Relaxed structures: Na2CaZn2O4

In Na2CaZn2O4, one Zn atom in 6 was replaced by Ga or Au. All runs used one cell of 27 atoms, in which the atoms and the lattice relaxed.

Na2CaZn2O4 (C2/m), relaxed in r2SCAN:
{"group": "C2/m", "cell": {"a": 11.105, "b": 3.351, "c": 8.151, "beta": 126.67}, "sites": [["Ca", "2a", 0, 0, 0], ["Na", "4i", 0.1847, 0, 0.8001], ["O", "4i", 0.0681, 0.5, 0.8677], ["O", "4i", 0.2296, 0, 0.3337], ["Zn", "4i", 0.1299, 0.5, 0.3726]]}

Na2CaZn2O4 (C2/m), relaxed in PBEsol:
{"group": "C2/m", "cell": {"a": 11.132, "b": 3.349, "c": 8.143, "beta": 126.89}, "sites": [["Ca", "2a", 0, 0, 0], ["Na", "4i", 0.1831, 0, 0.7986], ["O", "4i", 0.0678, 0.5, 0.869], ["O", "4i", 0.23, 0, 0.3333], ["Zn", "4i", 0.1303, 0.5, 0.3717]]}

Na2CaZn2O4 (C2/m), relaxed in r2SCAN+D4:
{"group": "C2/m", "cell": {"a": 11.056, "b": 3.34, "c": 8.115, "beta": 126.53}, "sites": [["Ca", "2a", 0, 0, 0], ["Na", "4i", 0.185, 0, 0.8], ["O", "4i", 0.0686, 0.5, 0.8676], ["O", "4i", 0.2295, 0, 0.3332], ["Zn", "4i", 0.1293, 0.5, 0.3732]]}

Na2CaZn2O4 (C2/m), relaxed in HSE06:
{"group": "C2/m", "cell": {"a": 11.167, "b": 3.364, "c": 8.211, "beta": 126.76}, "sites": [["Ca", "2a", 0, 0, 0], ["Na", "4i", 0.1842, 0, 0.8025], ["O", "4i", 0.0666, 0.5, 0.8678], ["O", "4i", 0.2302, 0, 0.3348], ["Zn", "4i", 0.1327, 0.5, 0.3703]]}

Na2CaZn2O4 (C2/m), relaxed in HISS:
{"group": "C2/m", "cell": {"a": 11.111, "b": 3.348, "c": 8.176, "beta": 126.71}, "sites": [["Ca", "2a", 0, 0, 0], ["Na", "4i", 0.1849, 0, 0.8035], ["O", "4i", 0.0659, 0.5, 0.8667], ["O", "4i", 0.2295, 0, 0.3357], ["Zn", "4i", 0.1329, 0.5, 0.3702]]}

Ga substituting for Zn in Na2CaZn2O4 (C2/m), 1 in 6, relaxed in r2SCAN:
27
Lattice="-5.5755 -5.0322 -0.0184 -5.5755 5.0322 -0.0184 4.8722 0 -6.565" pbc="T T T"
Ca -0.697 -1.691 -6.561
Ca -6.281 0 -6.59
Ca -0.697 1.691 -6.561
O -2.11 -3.357 -5.747
O -2.087 0 -5.739
O -2.11 3.357 -5.747
Na -3.728 -1.678 -5.256
Na -3.728 1.678 -5.256
Na 1.867 0 -5.184
O 0.192 -1.683 -4.381
O -5.333 0 -4.351
O 0.192 1.683 -4.381
Zn -1.128 -3.284 -4.136
Zn -1.13 0 -4.104
Zn -1.128 3.284 -4.136
Zn -5.113 -3.402 -2.492
Ga -5.34 0 -2.489
Zn -5.113 3.402 -2.492
O -6.443 -1.564 -2.222
O -0.883 0 -2.182
O -6.443 1.564 -2.222
Na -2.534 -1.677 -1.352
Na -2.534 1.677 -1.352
Na -8.155 0 -1.296
O -4.218 0 -1.038
O -4.173 -3.344 -0.86
O -4.173 3.344 -0.86

Ga substituting for Zn in Na2CaZn2O4 (C2/m), 1 in 6, relaxed in PBEsol:
27
Lattice="-5.5918 -5.0295 -0.0097 -5.5918 5.0295 -0.0097 4.8967 0 -6.5563" pbc="T T T"
Ca 4.89 0 -6.55
Ca -0.689 -1.69 -6.54
Ca -0.689 1.69 -6.54
O -2.095 -3.354 -5.736
O -2.072 0 -5.73
O -2.095 3.354 -5.736
Na -3.716 -1.677 -5.227
Na 1.897 0 -5.156
Na -3.716 1.677 -5.227
O 0.215 -1.681 -4.373
O 0.215 1.681 -4.373
O -5.334 0 -4.338
Zn -1.099 -3.287 -4.137
Zn -1.107 0 -4.103
Zn -1.099 3.287 -4.137
Zn -5.152 -3.394 -2.467
Ga -5.359 0 -2.467
Zn -5.152 3.394 -2.467
O -6.473 -1.57 -2.206
O -0.899 0 -2.175
O -6.473 1.57 -2.206
Na -2.554 -1.677 -1.354
Na -2.554 1.677 -1.354
Na -8.193 0 -1.291
O -4.237 0 -1.012
O -4.198 -3.343 -0.845
O -4.198 3.343 -0.845

Ga substituting for Zn in Na2CaZn2O4 (C2/m), 1 in 6, relaxed in r2SCAN+D4:
27
Lattice="-5.5477 -5.0149 -0.0264 -5.5477 5.0149 -0.0264 4.8384 0 -6.5394" pbc="T T T"
Ca -6.258 0 -6.579
Ca -0.703 -1.685 -6.543
Ca -0.703 1.685 -6.543
O -2.115 -3.345 -5.734
O -2.092 0 -5.724
O -2.115 3.345 -5.734
Na -3.722 -1.672 -5.247
Na 1.843 0 -5.17
Na -3.722 1.672 -5.247
O 0.185 -1.677 -4.372
O -5.311 0 -4.352
O 0.185 1.677 -4.372
Zn -1.142 -3.271 -4.121
Zn -1.142 0 -4.089
Zn -1.142 3.271 -4.121
Zn -5.078 -3.391 -2.497
Ga -5.309 0 -2.493
Zn -5.078 3.391 -2.497
O -6.416 -1.56 -2.222
O -0.882 0 -2.174
O -6.416 1.56 -2.222
Na -2.517 -1.672 -1.352
Na -2.517 1.672 -1.352
Na -8.112 0 -1.305
O -4.191 0 -1.042
O -4.146 -3.333 -0.864
O -4.146 3.333 -0.864

Ga substituting for Zn in Na2CaZn2O4 (C2/m), 1 in 6, relaxed in HSE06:
27
Lattice="-5.6066 -5.0516 -0.0089 -5.6066 5.0516 -0.0089 4.9107 0 -6.6169" pbc="T T T"
Ca -0.693 -1.697 -6.605
Ca 4.905 0 -6.613
Ca -0.693 1.697 -6.605
O -2.095 -3.371 -5.786
O -2.075 0 -5.774
O -2.095 3.371 -5.786
Na -3.724 -1.686 -5.299
Na -3.724 1.686 -5.299
Na 1.917 0 -5.199
O 0.196 -1.69 -4.406
O -5.357 0 -4.351
O 0.196 1.69 -4.406
Zn -1.091 -3.305 -4.178
Zn -1.091 3.305 -4.178
Zn -1.082 0 -4.148
Zn -5.175 -3.411 -2.485
Ga -5.392 0 -2.488
Zn -5.175 3.411 -2.485
O -6.468 -1.574 -2.234
O -0.888 0 -2.204
O -6.468 1.574 -2.234
Na -2.568 -1.678 -1.338
Na -8.22 0 -1.286
Na -2.568 1.678 -1.338
O -4.259 0 -1.052
O -4.213 -3.355 -0.853
O -4.213 3.355 -0.853

Au substituting for Zn in Na2CaZn2O4 (C2/m), 1 in 6, spin-polarized, relaxed in r2SCAN:
27
Lattice="-5.5699 -5.0487 -0.046 -5.5699 5.0487 -0.046 4.8358 0 -6.4996" pbc="T T T"
O -2.14 -3.361 -5.67
O -2.149 0 -5.694
O -2.14 3.361 -5.67
Na -3.78 -1.694 -5.274
Na -3.78 1.694 -5.274
Na 1.803 0 -5.151
O -5.428 0 -4.506
O 0.172 -1.686 -4.369
O 0.172 1.686 -4.369
Zn -1.117 -3.357 -4.09
Zn -1.138 0 -4.107
Zn -1.117 3.357 -4.09
Au -4.759 0 -2.597
Zn -5.21 -3.372 -2.502
Zn -5.21 3.372 -2.502
O -6.582 -1.771 -2.225
O -0.944 0 -2.194
O -6.582 1.771 -2.225
Na -8.088 0 -1.394
Na -2.542 -1.687 -1.295
Na -2.542 1.687 -1.295
O -4.188 -3.366 -0.925
O -4.188 3.366 -0.925
O -4.095 0 -0.713
Ca -5.59 -1.681 -0.053
Ca -5.59 1.681 -0.053
Ca -0.035 0 -0.03

Au substituting for Zn in Na2CaZn2O4 (C2/m), 1 in 6, spin-polarized, relaxed in PBEsol:
27
Lattice="-5.608 -5.0658 -0.0206 -5.608 5.0658 -0.0206 4.8981 0 -6.4576" pbc="T T T"
O -2.121 0 -5.658
O -2.098 -3.386 -5.597
O -2.098 3.386 -5.597
Na -3.758 -1.717 -5.193
Na -3.758 1.717 -5.193
Na 1.855 0 -5.089
O -5.405 0 -4.433
O 0.202 -1.692 -4.339
O 0.202 1.692 -4.339
Zn -1.116 0 -4.075
Zn -1.093 -3.365 -4.016
Zn -1.093 3.365 -4.016
Au -4.673 0 -2.586
Zn -5.282 -3.371 -2.436
Zn -5.282 3.371 -2.436
O -6.701 -1.858 -2.156
O -0.921 0 -2.169
O -6.701 1.858 -2.156
Na -8.145 0 -1.376
Na -2.579 -1.686 -1.295
Na -2.579 1.686 -1.295
O -4.233 -3.374 -0.875
O -4.233 3.374 -0.875
O -4.113 0 -0.686
Ca -5.642 -1.686 -0.057
Ca -5.642 1.686 -0.057
Ca -0.025 0 -0.027

Au substituting for Zn in Na2CaZn2O4 (C2/m), 1 in 6, spin-polarized, relaxed in r2SCAN+D4:
27
Lattice="-5.5461 -5.0312 -0.0544 -5.5461 5.0312 -0.0544 4.8051 0 -6.4747" pbc="T T T"
O -2.146 -3.35 -5.656
O -2.155 0 -5.679
O -2.146 3.35 -5.656
Na -3.776 -1.689 -5.267
Na -3.776 1.689 -5.267
Na 1.783 0 -5.133
O -5.409 0 -4.507
O 0.165 -1.681 -4.36
O 0.165 1.681 -4.36
Zn -1.128 -3.346 -4.077
Zn -1.151 0 -4.092
Zn -1.128 3.346 -4.077
Au -4.734 0 -2.602
Zn -5.18 -3.359 -2.508
Zn -5.18 3.359 -2.508
O -6.559 -1.762 -2.225
O -0.942 0 -2.185
O -6.559 1.762 -2.225
Na -8.052 0 -1.403
Na -2.529 -1.68 -1.296
Na -2.529 1.68 -1.296
O -4.165 -3.353 -0.931
O -4.165 3.353 -0.931
O -4.073 0 -0.718
Ca -5.567 -1.675 -0.061
Ca -5.567 1.675 -0.061
Ca -0.035 0 -0.031

Au substituting for Zn in Na2CaZn2O4 (C2/m), 1 in 6, spin-polarized, relaxed in HSE06:
27
Lattice="-5.5972 -5.0725 -0.0325 -5.5972 5.0725 -0.0325 4.8756 0 -6.5552" pbc="T T T"
O -2.126 -3.376 -5.707
O -2.132 0 -5.722
O -2.126 3.376 -5.707
Na -3.772 -1.703 -5.32
Na -3.772 1.703 -5.32
Na 1.84 0 -5.217
O -5.453 0 -4.502
O 0.191 -1.692 -4.391
O 0.191 1.692 -4.391
Zn -1.081 -3.365 -4.131
Zn -1.08 0 -4.148
Zn -1.081 3.365 -4.131
Au -4.835 0 -2.587
Zn -5.269 -3.391 -2.487
Zn -5.269 3.391 -2.487
O -6.592 -1.773 -2.232
O -0.946 0 -2.212
O -6.592 1.773 -2.232
Na -8.134 0 -1.369
Na -2.56 -1.706 -1.282
Na -2.56 1.706 -1.282
O -4.221 -3.383 -0.913
O -4.221 3.383 -0.913
O -4.147 0 -0.724
Ca -5.621 -1.692 -0.037
Ca -0.032 0 -0.026
Ca -5.621 1.692 -0.037

Au substituting for Zn in Na2CaZn2O4 (C2/m), 1 in 6, spin-polarized, relaxed in HISS:
27
Lattice="-5.566 -5.0485 -0.0405 -5.566 5.0485 -0.0405 4.8391 0 -6.5256" pbc="T T T"
O -2.124 -3.359 -5.681
O -2.13 0 -5.694
O -2.124 3.359 -5.681
Na -3.766 -1.695 -5.319
Na -3.766 1.695 -5.319
Na 1.816 0 -5.206
O -5.445 0 -4.489
O 0.171 -1.681 -4.37
O 0.171 1.681 -4.37
Zn -1.085 -3.346 -4.117
Zn -1.073 0 -4.136
Zn -1.085 3.346 -4.117
Au -4.828 0 -2.585
Zn -5.245 -3.376 -2.485
Zn -5.245 3.376 -2.485
O -6.53 -1.756 -2.239
O -0.934 0 -2.208
O -6.53 1.756 -2.239
Na -8.084 0 -1.374
Na -2.538 -1.702 -1.273
Na -2.538 1.702 -1.273
O -4.197 -3.367 -0.925
O -4.197 3.367 -0.925
O -4.128 0 -0.739
Ca -5.591 -1.685 -0.043
Ca -0.031 0 -0.023
Ca -5.591 1.685 -0.043
